Relaxed structures: Ta4AlC3

The amount of Fe in Ta4AlC3 was varied, by putting it in place of one Ta atom (3-fold site) in cells of 48 and 16 atoms. In each cell the atoms and the lattice relaxed.

Ta4AlC3 (P63/mmc), relaxed in LAK (VASP):
{"group": "P6_3/mmc", "cell": {"a": 3.146, "c": 24.327}, "sites": [["Al", "2c", "1/3", "2/3", 0.25], ["C", "2a", 0, 0, 0], ["C", "4f", "1/3", "2/3", 0.6078], ["Ta", "4e", 0, 0, 0.1578], ["Ta", "4f", "1/3", "2/3", 0.0552]]}

Ta4AlC3 (P63/mmc), relaxed in HISS+SOC (our DFT code):
{"group": "P6_3/mmc", "cell": {"a": 3.103, "c": 24.098}, "sites": [["Al", "2c", "1/3", "2/3", 0.25], ["C", "2a", 0, 0, 0], ["C", "4f", "1/3", "2/3", 0.6076], ["Ta", "4e", 0, 0, 0.1573], ["Ta", "4f", "1/3", "2/3", 0.0551]]}

Fe substituting for Ta (3-fold site) in Ta4AlC3 (P63/mmc), 4.17% Fe, relaxed in r2SCAN (our DFT code):
{"group": "P31m", "cell": {"a": 5.402, "c": 24.038}, "sites": [["Al", "3c", 0, 0.3064, 0.2469], ["Al", "3c", 0, 0.6673, 0.7505], ["C", "1a", 0, 0, 0.0025], ["C", "1a", 0, 0, 0.4988], ["C", "2b", "1/3", "2/3", 0.0025], ["C", "2b", "1/3", "2/3", 0.4986], ["C", "3c", 0, 0.3335, 0.6073], ["C", "3c", 0, 0.3337, 0.894], ["C", "3c", 0, 0.6646, 0.3899], ["C", "3c", 0, 0.6675, 0.1123], ["Fe", "1a", 0, 0, 0.1463], ["Ta", "1a", 0, 0, 0.3405], ["Ta", "1a", 0, 0, 0.6573], ["Ta", "1a", 0, 0, 0.8437], ["Ta", "2b", "1/3", "2/3", 0.1589], ["Ta", "2b", "1/3", "2/3", 0.3397], ["Ta", "2b", "1/3", "2/3", 0.6572], ["Ta", "2b", "1/3", "2/3", 0.8438], ["Ta", "3c", 0, 0.3293, 0.0581], ["Ta", "3c", 0, 0.3329, 0.4429], ["Ta", "3c", 0, 0.6669, 0.5542], ["Ta", "3c", 0, 0.6672, 0.947]]}

Fe substituting for Ta (3-fold site) in Ta4AlC3 (P63/mmc), 4.17% Fe, relaxed in PBEsol (our DFT code):
{"group": "P31m", "cell": {"a": 5.378, "c": 23.94}, "sites": [["Al", "3c", 0, 0.3072, 0.2469], ["Al", "3c", 0, 0.6671, 0.7505], ["C", "1a", 0, 0, 0.0026], ["C", "1a", 0, 0, 0.4988], ["C", "2b", "1/3", "2/3", 0.0025], ["C", "2b", "1/3", "2/3", 0.4986], ["C", "3c", 0, 0.3334, 0.6073], ["C", "3c", 0, 0.3336, 0.8939], ["C", "3c", 0, 0.6647, 0.3899], ["C", "3c", 0, 0.6682, 0.1124], ["Fe", "1a", 0, 0, 0.1457], ["Ta", "1a", 0, 0, 0.3407], ["Ta", "1a", 0, 0, 0.6571], ["Ta", "1a", 0, 0, 0.8439], ["Ta", "2b", "1/3", "2/3", 0.1588], ["Ta", "2b", "1/3", "2/3", 0.34], ["Ta", "2b", "1/3", "2/3", 0.657], ["Ta", "2b", "1/3", "2/3", 0.844], ["Ta", "3c", 0, 0.3305, 0.0579], ["Ta", "3c", 0, 0.333, 0.4431], ["Ta", "3c", 0, 0.6668, 0.5541], ["Ta", "3c", 0, 0.6669, 0.947]]}

Fe substituting for Ta (3-fold site) in Ta4AlC3 (P63/mmc), 4.17% Fe, relaxed in HSE06 (our DFT code):
{"group": "P31m", "cell": {"a": 5.39, "c": 24.011}, "sites": [["Al", "3c", 0, 0.3085, 0.247], ["Al", "3c", 0, 0.6681, 0.7505], ["C", "1a", 0, 0, 0.0021], ["C", "1a", 0, 0, 0.4989], ["C", "2b", "1/3", "2/3", 0.0025], ["C", "2b", "1/3", "2/3", 0.4987], ["C", "3c", 0, 0.3336, 0.6071], ["C", "3c", 0, 0.3337, 0.8941], ["C", "3c", 0, 0.6651, 0.3903], ["C", "3c", 0, 0.6678, 0.1117], ["Fe", "1a", 0, 0, 0.1468], ["Ta", "1a", 0, 0, 0.3407], ["Ta", "1a", 0, 0, 0.6568], ["Ta", "1a", 0, 0, 0.844], ["Ta", "2b", "1/3", "2/3", 0.1582], ["Ta", "2b", "1/3", "2/3", 0.3405], ["Ta", "2b", "1/3", "2/3", 0.6569], ["Ta", "2b", "1/3", "2/3", 0.844], ["Ta", "3c", 0, 0.3281, 0.0579], ["Ta", "3c", 0, 0.3327, 0.4431], ["Ta", "3c", 0, 0.6667, 0.5543], ["Ta", "3c", 0, 0.6671, 0.9469]]}

Fe substituting for Ta (3-fold site) in Ta4AlC3 (P63/mmc), 12.5% Fe, relaxed in r2SCAN (our DFT code):
16
Lattice="3.1039 0 0 -1.5519 2.688 0 0 0 23.6342" pbc="T T T"
C 0 0 0.212
Ta 0 1.792 1.546
C 1.552 0.896 2.934
Fe 0 0 3.572
Al 0 1.792 5.618
Ta 0 0 7.869
C 1.552 0.896 9.069
Ta 0 1.792 10.353
C 0 0 11.697
Ta 1.552 0.896 13.033
C 0 1.792 14.314
Ta 0 0 15.52
Al 1.552 0.896 17.769
Ta 0 0 20.012
C 0 1.792 21.233
Ta 1.552 0.896 22.507

Fe substituting for Ta (3-fold site) in Ta4AlC3 (P63/mmc), 12.5% Fe, relaxed in PBEsol (our DFT code):
16
Lattice="3.0915 0 0 -1.5457 2.6773 0 0 0 23.4958" pbc="T T T"
C 0 0 0.221
Ta 0 1.785 1.541
C 1.546 0.892 2.943
Fe 0 0 3.561
Al 0 1.785 5.566
Ta 0 0 7.814
C 1.546 0.892 9.003
Ta 0 1.785 10.285
C 0 0 11.621
Ta 1.546 0.892 12.948
C 0 1.785 14.228
Ta 0 0 15.422
Al 1.546 0.892 17.666
Ta 0 0 19.903
C 0 1.785 21.111
Ta 1.546 0.892 22.385

Fe substituting for Ta (3-fold site) in Ta4AlC3 (P63/mmc), 12.5% Fe, relaxed in LAK (VASP):
16
Lattice="3.1276 0 0 -1.5638 2.7086 0 0 0 23.8295" pbc="T T T"
C 0 0 0.199
Ta 0 1.806 1.551
C 1.564 0.903 2.91
Fe 0 0 3.602
Al 0 1.806 5.684
Ta 0 0 7.949
C 1.564 0.903 9.163
Ta 0 1.806 10.452
C 0 0 11.806
Ta 1.564 0.903 13.148
C 0 1.806 14.435
Ta 0 0 15.657
Al 1.564 0.903 17.914
Ta 0 0 20.168
C 0 1.806 21.402
Ta 1.564 0.903 22.681

Fe substituting for Ta (3-fold site) in Ta4AlC3 (P63/mmc), 12.5% Fe, relaxed in HSE06 (our DFT code):
16
Lattice="3.095 0 0 -1.5475 2.6804 0 0 0 23.6248" pbc="T T T"
C 0 0 0.22
Ta 0 1.787 1.558
C 1.548 0.893 2.902
Fe 0 0 3.567
Al 0 1.787 5.617
Ta 0 0 7.87
C 1.548 0.893 9.068
Ta 0 1.787 10.347
C 0 0 11.688
Ta 1.548 0.893 13.024
C 0 1.787 14.301
Ta 0 0 15.5
Al 1.548 0.893 17.766
Ta 0 0 20.022
C 0 1.787 21.235
Ta 1.548 0.893 22.503

Fe substituting for Ta (3-fold site) in Ta4AlC3 (P63/mmc), 12.5% Fe, relaxed in HISS+SOC (our DFT code):
16
Lattice="3.0858 0 0 -1.5429 2.6724 0 0 0 23.5696" pbc="T T T"
C 0 0 0.212
Ta 0 1.782 1.552
C 1.543 0.891 2.844
Fe 0 0 3.551
Al 0 1.782 5.617
Ta 0 0 7.863
C 1.543 0.891 9.062
Ta 0 1.782 10.333
C 0 0 11.669
Ta 1.543 0.891 13
C 0 1.782 14.267
Ta 0 0 15.469
Al 1.543 0.891 17.726
Ta 0 0 19.977
C 0 1.782 21.187
Ta 1.543 0.891 22.444
